LaSbN2Br2 (Pmm2)

This crystal was modelled from LaNbN2Br2 (Pmm2; itself made from HfNBr by substitution) by replacing Nb by Sb.

Method
We optimised the atoms and lattice with plane-wave PBE+D3(BJ) in VASP, keeping the symmetry.

Computing times, on virtual CPUs of a shared server
Method | k-points | One run
PBE+D3(BJ) (VASP) | 10×9×4 | 2.5 min on 2 CPUs
One run is the wall time to compute the 6-atom cell from scratch, at fixed geometry with those k-points, plus any analysis of its bands, orbitals and charges, which differs between methods.

A machine-learned potential finds that this structure, once disturbed, distorts and gains at least 106 meV per atom. The density of states is a broadened average over interpolated bands, and can be 20% or more from the value at the Fermi level itself. The orbitals' densities at the program's own Fermi level add up to more than the PBE+D3(BJ) density of states. Two such values in three are over 10% too low, and some by half. The formation energy's elemental references include the Br2 molecule.

Structure
The crystal is orthorhombic (Pmm2). Its primitive cell in fractional coordinates:
a, b, c = 3.764, 4.138, 9.184 Å; α, β, γ = 90°, 90°, 90°
N 0.5 0.5 0.0105
N 0 0 0.937
Br 0.5 0.5 0.6581
Br 0 0 0.3785
Sb 0 0.5 0.8859
La 0.5 0 0.1299

Properties
Property | PBE+D3(BJ)
Formation energy (eV/atom) | −0.646
Volume per atom (Å³) | 23.84
Density of states at E_F (states/eV per atom) | 0.23

It has no band gap in PBE+D3(BJ).